Relaxed structures: VIr

In VIr, every V atom was replaced by Ti or Zr. Each began in the structure of VIr, and the atoms and the lattice relaxed within its symmetry.

VIr (Cmcm), relaxed in r2SCAN (our DFT code):
{"group": "Cmcm", "cell": {"a": 6.975, "b": 7.753, "c": 4.044}, "sites": [["Ir", "8g", 0.2186, 0.3756, 0.75], ["V", "4c", 0, 0.092, 0.75], ["V", "4c", 0, 0.3328, 0.25]]}

VIr (Cmcm), relaxed in PBEsol (our DFT code):
{"group": "Cmcm", "cell": {"a": 6.967, "b": 7.71, "c": 4.012}, "sites": [["Ir", "8g", 0.22, 0.3759, 0.75], ["V", "4c", 0, 0.0942, 0.75], ["V", "4c", 0, 0.3333, 0.25]]}

VIr (Cmcm), relaxed in OFR2 (VASP):
{"group": "Cmcm", "cell": {"a": 6.966, "b": 7.729, "c": 4.029}, "sites": [["Ir", "8g", 0.2193, 0.3758, 0.75], ["V", "4c", 0, 0.093, 0.75], ["V", "4c", 0, 0.3332, 0.25]]}

VIr (Cmcm), relaxed in r2SCAN+SOC (our DFT code):
{"group": "Cmcm", "cell": {"a": 6.984, "b": 7.746, "c": 4.041}, "sites": [["Ir", "8g", 0.2187, 0.3756, 0.75], ["V", "4c", 0, 0.0922, 0.75], ["V", "4c", 0, 0.3332, 0.25]]}

VIr (Cmcm), relaxed in HSE06 (our DFT code):
{"group": "Cmcm", "cell": {"a": 6.914, "b": 7.72, "c": 4.043}, "sites": [["Ir", "8g", 0.2154, 0.3753, 0.75], ["V", "4c", 0, 0.088, 0.75], ["V", "4c", 0, 0.3305, 0.25]]}

VIr (Cmcm), relaxed in vdW-DF-C09 (SIESTA):
{"group": "Cmcm", "cell": {"a": 6.964, "b": 7.728, "c": 4.029}, "sites": [["Ir", "8g", 0.2195, 0.376, 0.75], ["V", "4c", 0, 0.0939, 0.75], ["V", "4c", 0, 0.3326, 0.25]]}

TiIr (Cmcm), relaxed in OFR2 (VASP):
{"group": "Cmcm", "cell": {"a": 6.874, "b": 8.171, "c": 4.189}, "sites": [["Ir", "8g", 0.23, 0.3757, 0.75], ["Ti", "4c", 0, 0.1103, 0.75], ["Ti", "4c", 0, 0.3584, 0.25]]}

TiIr (Cmcm), relaxed in r2SCAN+SOC (our DFT code):
{"group": "Cmcm", "cell": {"a": 6.904, "b": 8.179, "c": 4.208}, "sites": [["Ir", "8g", 0.2286, 0.3757, 0.75], ["Ti", "4c", 0, 0.1095, 0.75], ["Ti", "4c", 0, 0.3574, 0.25]]}

TiIr (Cmcm), relaxed in vdW-DF-C09 (SIESTA):
{"group": "Cmcm", "cell": {"a": 6.852, "b": 8.176, "c": 4.187}, "sites": [["Ir", "8g", 0.2305, 0.3757, 0.75], ["Ti", "4c", 0, 0.1101, 0.75], ["Ti", "4c", 0, 0.3581, 0.25]]}

ZrIr (Cmcm), relaxed in r2SCAN (our DFT code):
{"group": "Cmcm", "cell": {"a": 7.254, "b": 8.69, "c": 4.485}, "sites": [["Ir", "8g", 0.2284, 0.3763, 0.75], ["Zr", "4c", 0, 0.1113, 0.75], ["Zr", "4c", 0, 0.3598, 0.25]]}

ZrIr (Cmcm), relaxed in PBEsol (our DFT code):
{"group": "Cmcm", "cell": {"a": 7.201, "b": 8.645, "c": 4.438}, "sites": [["Ir", "8g", 0.23, 0.3763, 0.75], ["Zr", "4c", 0, 0.1119, 0.75], ["Zr", "4c", 0, 0.3604, 0.25]]}

ZrIr (Cmcm), relaxed in r2SCAN+SOC (our DFT code):
{"group": "Cmcm", "cell": {"a": 7.258, "b": 8.686, "c": 4.485}, "sites": [["Ir", "8g", 0.2282, 0.3763, 0.75], ["Zr", "4c", 0, 0.1113, 0.75], ["Zr", "4c", 0, 0.3597, 0.25]]}

ZrIr (Cmcm), relaxed in HSE06 (our DFT code):
{"group": "Cmcm", "cell": {"a": 7.273, "b": 8.631, "c": 4.46}, "sites": [["Ir", "8g", 0.2273, 0.3762, 0.75], ["Zr", "4c", 0, 0.1106, 0.75], ["Zr", "4c", 0, 0.3593, 0.25]]}

TiIr (Cmcm), held on the lattice of VIr, relaxed in r2SCAN (our DFT code):
{"group": "Cmcm", "cell": {"a": 6.975, "b": 7.753, "c": 4.044}, "sites": [["Ir", "8g", 0.2304, 0.3755, 0.75], ["Ti", "4c", 0, 0.1082, 0.75], ["Ti", "4c", 0, 0.3568, 0.25]]}

TiIr (Cmcm), held on the lattice of VIr, relaxed in PBEsol (our DFT code):
{"group": "Cmcm", "cell": {"a": 6.967, "b": 7.711, "c": 4.012}, "sites": [["Ir", "8g", 0.232, 0.3755, 0.75], ["Ti", "4c", 0, 0.109, 0.75], ["Ti", "4c", 0, 0.3579, 0.25]]}

TiIr (Cmcm), held on the lattice of VIr, relaxed in r2SCAN+SOC (our DFT code):
{"group": "Cmcm", "cell": {"a": 6.984, "b": 7.746, "c": 4.041}, "sites": [["Ir", "8g", 0.2305, 0.3755, 0.75], ["Ti", "4c", 0, 0.1083, 0.75], ["Ti", "4c", 0, 0.3569, 0.25]]}

TiIr (Cmcm), held on the lattice of VIr, relaxed in HSE06 (our DFT code):
{"group": "Cmcm", "cell": {"a": 6.913, "b": 7.718, "c": 4.044}, "sites": [["Ir", "8g", 0.2276, 0.3757, 0.75], ["Ti", "4c", 0, 0.107, 0.75], ["Ti", "4c", 0, 0.3548, 0.25]]}
